Relaxed structures: Au

One point defect at a time was put into pure Au: Au vacancy; O interstitial. The perfect cell has 27 atoms. Its lattice was held, and the atoms relaxed.

Au (R-3m), relaxed in r2SCAN+D3(BJ):
{"group": "R-3m", "cell": {"a": 2.888, "c": 7.15}, "sites": [["Au", "3b", 0, 0, 0.5]]}

Au (R-3m), relaxed in rVV10:
{"group": "R-3m", "cell": {"a": 2.956, "c": 7.324}, "sites": [["Au", "3b", 0, 0, 0.5]]}

A neutral Au vacancy in Au (R-3m), 27-atom cell, relaxed in r2SCAN+D3(BJ):
{"group": "R-3m", "cell": {"a": 8.665, "c": 21.45}, "sites": [["Au", "6c", 0, 0, 0.3323], ["Au", "18f", 0, 0.3263, 0], ["Au", "18h", 0.1094, 0.2188, 0.1091], ["Au", "18h", 0.1105, 0.5552, 0.4448], ["Au", "18h", 0.1107, 0.2215, 0.4436]]}

A neutral Au vacancy in Au (R-3m), 27-atom cell, relaxed in rVV10:
{"group": "R-3m", "cell": {"a": 8.869, "c": 21.972}, "sites": [["Au", "6c", 0, 0, 0.1673], ["Au", "18g", 0, 0.3261, 0.5], ["Au", "18h", 0.1092, 0.2185, 0.6092], ["Au", "18h", 0.1106, 0.5553, 0.9446], ["Au", "18h", 0.1109, 0.2217, 0.9437]]}

A neutral O interstitial in Au (R-3m), 27-atom cell, relaxed in r2SCAN+D3(BJ):
{"group": "R3m", "cell": {"a": 8.665, "c": 21.45}, "sites": [["Au", "3a", 0, 0, 0.1694], ["Au", "3a", 0, 0, 0.5068], ["Au", "3a", 0, 0, 0.8167], ["Au", "9b", 0.0791, 0.5396, 0.6239], ["Au", "9b", 0.1082, 0.5541, 0.2804], ["Au", "9b", 0.1106, 0.2213, 0.2794], ["Au", "9b", 0.2176, 0.1088, 0.398], ["Au", "9b", 0.2178, 0.4356, 0.3866], ["Au", "9b", 0.2211, 0.4423, 0.7278], ["Au", "18c", 0.0011, 0.3303, 0.8377], ["O", "3a", 0, 0, 0.9148]]}

A neutral O interstitial in Au (R-3m), 27-atom cell, relaxed in rVV10:
{"group": "R3m", "cell": {"a": 8.869, "c": 21.972}, "sites": [["Au", "3a", 0, 0, 0.1694], ["Au", "3a", 0, 0, 0.5067], ["Au", "3a", 0, 0, 0.8173], ["Au", "9b", 0.0789, 0.5394, 0.6236], ["Au", "9b", 0.1084, 0.5542, 0.2804], ["Au", "9b", 0.1106, 0.2212, 0.2795], ["Au", "9b", 0.2177, 0.1089, 0.3979], ["Au", "9b", 0.218, 0.436, 0.3868], ["Au", "9b", 0.2212, 0.4424, 0.7277], ["Au", "18c", 0.001, 0.3306, 0.8376], ["O", "3a", 0, 0, 0.9153]]}
